Relaxed structures: SnSe

In SnSe, every Se atom was replaced by S or Te. Each began in the structure of SnSe, and the atoms and the lattice relaxed within its symmetry.

SnSe (Fm-3m), relaxed in LDA (Quantum ESPRESSO):
{"group": "Fm-3m", "cell": {"a": 5.888}, "sites": [["Se", "4b", 0, 0, 0.5], ["Sn", "4a", 0, 0, 0]]}

SnSe (Fm-3m), relaxed in vdW-DF-cx (SIESTA):
{"group": "Fm-3m", "cell": {"a": 6.035}, "sites": [["Se", "4b", 0, 0, 0.5], ["Sn", "4a", 0, 0, 0]]}

SnS (Fm-3m), unstable to distortion according to a learned potential, relaxed in LDA (Quantum ESPRESSO):
{"group": "Fm-3m", "cell": {"a": 5.69}, "sites": [["S", "4b", 0, 0, 0.5], ["Sn", "4a", 0, 0, 0]]}

SnS (Fm-3m), unstable to distortion according to a learned potential, relaxed in vdW-DF-cx (SIESTA):
{"group": "Fm-3m", "cell": {"a": 5.81}, "sites": [["S", "4b", 0, 0, 0.5], ["Sn", "4a", 0, 0, 0]]}

SnTe (Fm-3m), relaxed in LDA (Quantum ESPRESSO):
{"group": "Fm-3m", "cell": {"a": 6.237}, "sites": [["Sn", "4a", 0, 0, 0], ["Te", "4b", 0, 0, 0.5]]}

SnTe (Fm-3m), relaxed in vdW-DF-cx (SIESTA):
{"group": "Fm-3m", "cell": {"a": 6.365}, "sites": [["Sn", "4a", 0, 0, 0], ["Te", "4b", 0, 0, 0.5]]}

SnS (Fm-3m), held on the lattice of SnSe, relaxed in LDA (Quantum ESPRESSO):
{"group": "Fm-3m", "cell": {"a": 5.888}, "sites": [["S", "4b", 0, 0, 0.5], ["Sn", "4a", 0, 0, 0]]}

SnS (Fm-3m), held on the lattice of SnSe, relaxed in vdW-DF-cx (SIESTA):
{"group": "Fm-3m", "cell": {"a": 6.035}, "sites": [["S", "4b", 0, 0, 0.5], ["Sn", "4a", 0, 0, 0]]}
